Computed properties of CsSnBiBr6 (P312)

CsSnBiBr6 was derived from CsSnSbBr6 (P312) by replacing Sb by Bi.

How was it computed?
The geometry is from r2SCAN (VASP, 450 eV cutoff) under symmetry constraints. Values from the hybrid HSE06 (VASP) and PBEsol (GPAW) follow a separate relaxation.

Computing times, on virtual CPUs of a shared AMD EPYC server
Method | k-points | One run
r2SCAN (VASP) | 4×4×3 | not given
PBEsol (GPAW) | 4×4×3 | 2.8 min on 2 CPUs
SCAN (VASP) | 4×4×3 | not given
TM (VASP) | 4×4×3 | not given
HSE06 (VASP) | 2×2×2 | not given
One run is the wall time to compute the 9-atom cell from scratch, at fixed geometry with those k-points, plus any analysis of its bands, orbitals and charges, which differs between methods. Semilocal runs correct the energies, forces and stresses of HSE06 (VASP) for a coarse k-mesh, and a single run's time leaves them out.

Spin-orbit coupling is left out of the properties listed below, though the crystal holds Bi. The formation energy's elemental references include the Br2 molecule. The HSE06 k-mesh is coarse, which can put its gap about 0.05 eV off.

Where are the atoms?
The crystal is trigonal (P312). Its primitive cell in fractional coordinates:
a, b, c = 7.583, 7.583, 8.005 Å; α, β, γ = 90°, 90°, 120°
Br 0.3784 0.0113 0.2872
Br 0.9887 0.367 0.2872
Br 0.633 0.6216 0.2872
Br 0.9887 0.6216 0.7128
Br 0.633 0.0113 0.7128
Br 0.3784 0.367 0.7128
Sn 0.3333 0.6667 0.5
Bi 0.6667 0.3333 0.5
Cs 0 0 0

What does the calculation predict?
Band gap (eV): r2SCAN gives 2.84, HSE06 gives 3.30, PBEsol gives 2.41
Formation energy (eV/atom): r2SCAN gives −1.237, HSE06 gives −1.137, PBEsol gives −1.153
Volume per atom (Å³): r2SCAN gives 44.30, HSE06 gives 45.12, PBEsol gives 42.79
Bulk modulus (GPa): PBEsol gives 9
Harmonic-mean electron mass (m_e): r2SCAN gives 0.717, HSE06 gives 0.675, PBEsol gives 0.632
Shear modulus (GPa): PBEsol gives 2

In r2SCAN the gap is indirect; the valence edge is mainly Br p and Sn s; the conduction edge is mainly Bi p and Sn p. The hybrid M06-SX in the program VASP has no result, as it failed a test of convergence.

What is known of its stability?
At 0 K, r2SCAN finds almost no stiffness against one strain.